Relaxed structures: W2S3Se

One point defect at a time was put into W2S3Se: W vacancy (next to 6 S); W vacancy (next to 3 S and 3 Se). The perfect cell has 24 atoms. Its lattice was held, and the atoms relaxed.

A neutral W vacancy (next to 6 S) in W2S3Se (R3m), 24-atom cell, relaxed in r2SCAN+D3(BJ) (VASP):
{"group": "R3m", "cell": {"a": 6.405, "c": 37.664}, "sites": [["S", "3a", 0, 0, 0.2103], ["S", "3a", 0, 0, 0.6254], ["S", "3a", 0, 0, 0.7044], ["S", "9b", 0.0002, 0.5001, 0.2103], ["S", "9b", 0.1686, 0.3371, 0.9575], ["S", "9b", 0.1707, 0.3414, 0.04], ["Se", "3a", 0, 0, 0.124], ["Se", "9b", 0.1668, 0.3335, 0.4573], ["W", "3a", 0, 0, 0.5027], ["W", "9b", 0.0188, 0.5094, 0.9983], ["W", "9b", 0.1667, 0.3333, 0.8361]]}

A neutral W vacancy (next to 6 S) in W2S3Se (R3m), 24-atom cell, relaxed in PBE+D3(BJ) (VASP):
{"group": "R3m", "cell": {"a": 6.375, "c": 36.759}, "sites": [["S", "3a", 0, 0, 0.2119], ["S", "3a", 0, 0, 0.6238], ["S", "3a", 0, 0, 0.7058], ["S", "9b", 0.0004, 0.5002, 0.2117], ["S", "9b", 0.1669, 0.3338, 0.9564], ["S", "9b", 0.1697, 0.3394, 0.0412], ["Se", "3a", 0, 0, 0.1225], ["Se", "9b", 0.1668, 0.3336, 0.4557], ["W", "3a", 0, 0, 0.5028], ["W", "9b", 0.0157, 0.5078, 0.9982], ["W", "9b", 0.1667, 0.3334, 0.8363]]}

A neutral W vacancy (next to 3 S and 3 Se) in W2S3Se (R3m), 24-atom cell, spin-polarized, relaxed in r2SCAN+D3(BJ) (VASP):
{"group": "R3m", "cell": {"a": 6.405, "c": 37.664}, "sites": [["S", "3a", 0, 0, 0.2102], ["S", "3a", 0, 0, 0.6236], ["S", "3a", 0, 0, 0.7057], ["S", "9b", 0.0007, 0.5003, 0.6236], ["S", "9b", 0.0096, 0.5048, 0.2094], ["S", "9b", 0.1667, 0.3334, 0.0393], ["Se", "3a", 0, 0, 0.1275], ["Se", "9b", 0.168, 0.336, 0.4569], ["W", "3a", 0, 0, 0.9981], ["W", "9b", 0.0151, 0.5076, 0.5048], ["W", "9b", 0.1667, 0.3334, 0.3314]]}

A neutral W vacancy (next to 3 S and 3 Se) in W2S3Se (R3m), 24-atom cell, spin-polarized, relaxed in PBE+D3(BJ) (VASP):
{"group": "R3m", "cell": {"a": 6.375, "c": 36.759}, "sites": [["S", "3a", 0, 0, 0.212], ["S", "3a", 0, 0, 0.6222], ["S", "3a", 0, 0, 0.7071], ["S", "9b", 0.001, 0.5005, 0.6223], ["S", "9b", 0.0119, 0.5059, 0.2105], ["S", "9b", 0.1667, 0.3335, 0.0406], ["Se", "3a", 0, 0, 0.1255], ["Se", "9b", 0.0018, 0.5009, 0.1224], ["W", "3a", 0, 0, 0.9982], ["W", "9b", 0.0106, 0.5053, 0.505], ["W", "9b", 0.1667, 0.3334, 0.3313]]}
